Relaxed structures: LaGaBi2

In LaGaBi2, every Ga atom was replaced by Al or In. Each began in the structure of LaGaBi2, and the atoms and the lattice relaxed within its symmetry.

LaGaBi2 (P6/mmm), relaxed in r2SCAN (VASP):
{"group": "P6/mmm", "cell": {"a": 13.688, "c": 4.388}, "sites": [["Bi", "1b", 0, 0, 0.5], ["Bi", "2d", "1/3", "2/3", 0.5], ["Bi", "3f", 0, 0.5, 0], ["Bi", "6k", 0, 0.3242, 0.5], ["Ga", "6j", 0, 0.1808, 0], ["La", "6l", 0.2261, 0.4521, 0]]}

LaGaBi2 (P6/mmm), relaxed in PBEsol (VASP):
{"group": "P6/mmm", "cell": {"a": 13.484, "c": 4.358}, "sites": [["Bi", "1b", 0, 0, 0.5], ["Bi", "2d", "1/3", "2/3", 0.5], ["Bi", "3f", 0, 0.5, 0], ["Bi", "6k", 0, 0.3249, 0.5], ["Ga", "6j", 0, 0.1824, 0], ["La", "6l", 0.2257, 0.4514, 0]]}

LaAlBi2 (P6/mmm), relaxed in PBEsol (VASP):
{"group": "P6/mmm", "cell": {"a": 13.626, "c": 4.326}, "sites": [["Al", "6j", 0, 0.1859, 0], ["Bi", "1b", 0, 0, 0.5], ["Bi", "2d", "1/3", "2/3", 0.5], ["Bi", "3f", 0, 0.5, 0], ["Bi", "6k", 0, 0.3264, 0.5], ["La", "6l", 0.2266, 0.4531, 0]]}

LaInBi2 (P6/mmm), unstable to distortion according to a learned potential, relaxed in PBEsol (VASP):
{"group": "P6/mmm", "cell": {"a": 13.967, "c": 4.432}, "sites": [["Bi", "1b", 0, 0, 0.5], ["Bi", "2d", "1/3", "2/3", 0.5], ["Bi", "3f", 0, 0.5, 0], ["Bi", "6k", 0, 0.3393, 0.5], ["In", "6j", 0, 0.1942, 0], ["La", "6l", 0.2296, 0.4591, 0]]}

LaInBi2 (P6/mmm), held on the lattice of LaGaBi2, relaxed in r2SCAN (VASP):
{"group": "P6/mmm", "cell": {"a": 13.692, "c": 4.387}, "sites": [["Bi", "1b", 0, 0, 0.5], ["Bi", "2d", "1/3", "2/3", 0.5], ["Bi", "3f", 0, 0.5, 0], ["Bi", "6k", 0, 0.3385, 0.5], ["In", "6j", 0, 0.1943, 0], ["La", "6l", 0.2296, 0.4592, 0]]}

LaInBi2 (P6/mmm), held on the lattice of LaGaBi2, relaxed in PBEsol (VASP):
{"group": "P6/mmm", "cell": {"a": 13.484, "c": 4.357}, "sites": [["Bi", "1b", 0, 0, 0.5], ["Bi", "2d", "1/3", "2/3", 0.5], ["Bi", "3f", 0, 0.5, 0], ["Bi", "6k", 0, 0.3391, 0.5], ["In", "6j", 0, 0.1953, 0], ["La", "6l", 0.2296, 0.4591, 0]]}
